Relaxed structures: Nb3Al

Biaxial strain was applied to Nb3Al in the (001) plane. Positive strain is tensile. The atoms and the rest of the lattice relaxed, so that the only stress is the imposed one.

Nb3Al (Pm-3n), -1% biaxial strain in the (001) plane, relaxed in PBEsol (GPAW):
{"group": "P4_2/mmc", "cell": {"a": 5.087, "c": 5.201}, "sites": [["Al", "2c", 0, 0.5, 0], ["Nb", "2e", 0, 0, 0.25], ["Nb", "4k", 0.2445, 0.5, 0.5]]}

Nb3Al (Pm-3n), -2% biaxial strain in the (001) plane, relaxed in PBEsol (GPAW):
{"group": "P4_2/mmc", "cell": {"a": 5.036, "c": 5.242}, "sites": [["Al", "2c", 0, 0.5, 0], ["Nb", "2e", 0, 0, 0.25], ["Nb", "4k", 0.2428, 0.5, 0.5]]}

Nb3Al (Pm-3n), -3% biaxial strain in the (001) plane, relaxed in PBEsol (GPAW):
{"group": "P4_2/mmc", "cell": {"a": 4.984, "c": 5.284}, "sites": [["Al", "2c", 0, 0.5, 0], ["Nb", "2e", 0, 0, 0.25], ["Nb", "4k", 0.2417, 0.5, 0.5]]}

Nb3Al (Pm-3n), -3% biaxial strain in the (001) plane, other dimensions held, relaxed in PBEsol (GPAW):
{"group": "P4_2/mmc", "cell": {"a": 4.984, "c": 5.138}, "sites": [["Al", "2c", 0, 0.5, 0], ["Nb", "2e", 0, 0, 0.25], ["Nb", "4k", 0.2443, 0.5, 0.5]]}
